Monoclinic Th2PAsO from first principles

This crystal was derived from Th2NAsO (P3m1) by rearranging the N and O atoms into a pattern of space group P2/m, then replacing N by P.

Method
The geometry is from PBEsol (our DFT code, 420 eV cutoff) under symmetry constraints. Single-point runs followed with TASK (VASP). Values from the machine-learned potential SevenNet-l3i5 follow a separate relaxation.

Computing times, on virtual CPUs of a shared AMD EPYC server
Method | k-points | One run
PBEsol (our DFT code) | 4×7×4 | 38 s on 1 CPU
TASK (VASP) | 4×7×4 | not given
r2SCANh (our DFT code) | 2×4×2 | 1.7 min on 1 CPU
HSE06 (our DFT code) | 3×4×3 | 85 s on 2 CPUs
SevenNet-l3i5 | n/a | under 1 s on 1 CPU
One run is the wall time to compute the 10-atom cell from scratch, at fixed geometry with those k-points, plus any analysis of its bands, orbitals and charges, which differs between methods. Semilocal runs correct the energies, forces and stresses of HSE06 (our DFT code) for a coarse k-mesh, and a single run's time leaves them out.

Spin-orbit coupling is left out of the properties listed below, though the crystal holds Th. The formation energy's elemental references include orthorhombic P. TASK is a meta-GGA for band gaps, whose exchange depends strongly on the kinetic energy density, with LDA correlation.

Structure
{"space_group": "P2/m (No. 10)", "abc_angstrom": [6.993, 4.223, 7.65], "angles": [90, 92.45, 90], "sites": [["P", "2m", 0.6335, 0, 0.1517], ["O", "2n", 0.3644, 0.5, 0.3499], ["As", "1b", 0, 0.5, 0], ["As", "1c", 0, 0, 0.5], ["Th", "2m", 0.2433, 0, 0.1877], ["Th", "2n", 0.2823, 0.5, 0.6391]]}

Th has 3 As at 2.99 to 3.46, 2 O at 2.31 to 2.57 and 2 P at 2.70 to 2.77 Å.

Stability
At 0 K, PBEsol finds no imaginary vibration at the zone centre.

Properties
Property | PBEsol | SevenNet-l3i5 | TASK
Band gap (eV) | 0.00 | n/a | 0.22
Formation energy (eV/atom) | −1.871 | −1.925 | n/a
Volume per atom (Å³) | 22.57 | 23.48 | n/a
Bulk modulus (GPa) | 94 | 91 | n/a
Shear modulus (GPa) | 22 | 29 | n/a
Debye temperature from elasticity (K) | 192 | 218 | n/a

It has no band gap in PBEsol. r2SCAN in the program VASP has no result, as it relaxes the crystal to another structure.